Ge2SSe (P1)

Ge2SSe was modelled from Ge2SSe (Pm; itself made from GeSe by substitution) by rearranging the S and Se atoms into a pattern of space group P1.

The geometry is from r2SCAN+rVV10 (our DFT code, 500 eV cutoff). Single-point runs followed with the hybrid HSE06@PBE (GPAW). Values from rVV10 (our DFT code) follow a separate relaxation.

Computing times, on virtual CPUs of a shared Intel Xeon (Granite Rapids) server
Method | k-points | One run
r2SCAN+rVV10 (our DFT code) | 6×3×2 | 2.2 min on 4 CPUs
r2SCAN+rVV10 (VASP) | 6×3×2 | not given
rVV10 (our DFT code) | 6×3×2 | 2.4 min on 2 CPUs
HSE06@PBE (GPAW) | 3×2×1 | not given
One run is the wall time to compute the 16-atom cell from scratch, at fixed geometry with those k-points, plus any analysis of its bands, orbitals and charges, which differs between methods.

The formation energy's elemental references include the S8 molecule.

The crystal is triclinic (P1). Its primitive cell in extended XYZ format, in Å:
16
Lattice="4.4891 0 0.0052 0 7.415 0.0011 -0.0499 0.0016 10.8121" pbc="T T T"
S 2.329 1.882 9.192
S 0.08 3.705 7.137
S 2.196 0.015 1.641
S 2.199 3.718 1.638
Se 2.266 5.566 9.276
Se 4.443 1.87 3.801
Se 4.442 5.57 3.803
Se 0.019 0.026 7.038
Ge 3.958 3.662 9.499
Ge 0.629 1.869 1.318
Ge 1.714 1.931 6.826
Ge 2.719 3.718 4.002
Ge 3.918 0.078 9.52
Ge 0.63 5.572 1.316
Ge 1.666 5.508 6.793
Ge 2.723 0.014 4.003

The polar vibrations of monochalcogenides of Ge, Sn or Pb are sensitive to the pseudopotential, the basis and, with a narrow gap or none, the k-mesh. Under one functional, two programs can differ on them by tens of cm⁻¹, and even on whether the cell is stable, so a difference between methods needn't come from the functional. At 0 K, rVV10 finds no imaginary vibration at the zone centre.

Band gap (eV): r2SCAN+rVV10 gives 1.16, HSE06@PBE gives 1.58, rVV10 gives 1.09
Formation energy (eV/atom): r2SCAN+rVV10 gives −0.269, rVV10 gives −0.343
Volume per atom (Å³): r2SCAN+rVV10 gives 22.49, rVV10 gives 23.68
Bulk modulus (GPa): rVV10 gives 29

In r2SCAN+rVV10 the gap is direct; the valence edge is mainly Se p and S p; the conduction edge is mainly Ge p. Local-orbital LDA in the program CP2K disagrees on the volume per atom, giving 20.48 Å³.

The measured band gap is 1.28 eV (quoted by Lin et al., 2026; one of 2 reports; on samples of about this composition whose sites are disordered), while HSE06@PBE gives 1.58 eV.